Crystal record: SiMoN2Br4 (Amm2)

SiMoN2Br4 was derived from GeMoN2F4 (Cm; itself made from PNF2 by substitution) by replacing Ge by Si, then replacing F by Br.

Method
VASP relaxed the cell in rev-vdW-DF2, with PBE PAW potentials (N, Si, Br, Mo_sv), a 520 eV cutoff, Gaussian smearing of 0.02 eV. That geometry also served for the hybrid HSE06@PBE (GPAW) and GLLB-SC (GPAW).

Computing times, on virtual CPUs of a shared server
Method | k-points | One run
rev-vdW-DF2 (VASP) | 6×6×4 | not given
GLLB-SC (GPAW) | 6×6×4 | 4.7 min on 2 CPUs
HSE06@PBE (GPAW) | 3×3×3 | 2.3 min on 4 CPUs
One run is the wall time to compute the 8-atom cell from scratch, at fixed geometry with those k-points, plus any analysis of its bands, orbitals and charges, which differs between methods.

The cell's proportions changed by 48% as it relaxed. A machine-learned potential finds that this structure, once disturbed, distorts and gains at least 9 meV per atom. The HSE06@PBE k-mesh misses a band edge, which was reached by a step of 0.09 eV along the rev-vdW-DF2 bands.

Properties
Property | Method and value
Band gap (eV) | rev-vdW-DF2 gives 1.53, HSE06@PBE gives 2.79, GLLB-SC gives 2.80
Volume per atom (Å³) | rev-vdW-DF2 gives 30.96
Harmonic-mean electron mass (m_e) | GLLB-SC gives 1.350
Harmonic-mean hole mass (m_e) | GLLB-SC gives 1.16

In rev-vdW-DF2 the gap is indirect; the valence edge is mainly N p and Br p; the conduction edge is mainly Mo d.

Structure
The crystal is orthorhombic (Amm2). Its primitive cell in JSON:
{"lattice_angstrom": [[3.5548, -6.1389, -0.0001], [3.5548, 6.1389, -0.0001], [0.0002, 0.0, 5.6752]], "species": ["N", "N", "Br", "Br", "Br", "Br", "Si", "Mo"], "fractional": [[0.0023, 0.0023, 0.7317], [0.0023, 0.0023, 0.2238], [0.1702, 0.467, 0.9777], [0.8407, 0.514, 0.4777], [0.467, 0.1702, 0.9777], [0.514, 0.8407, 0.4777], [0.1419, 0.1419, 0.9777], [0.8617, 0.8617, 0.4777]]}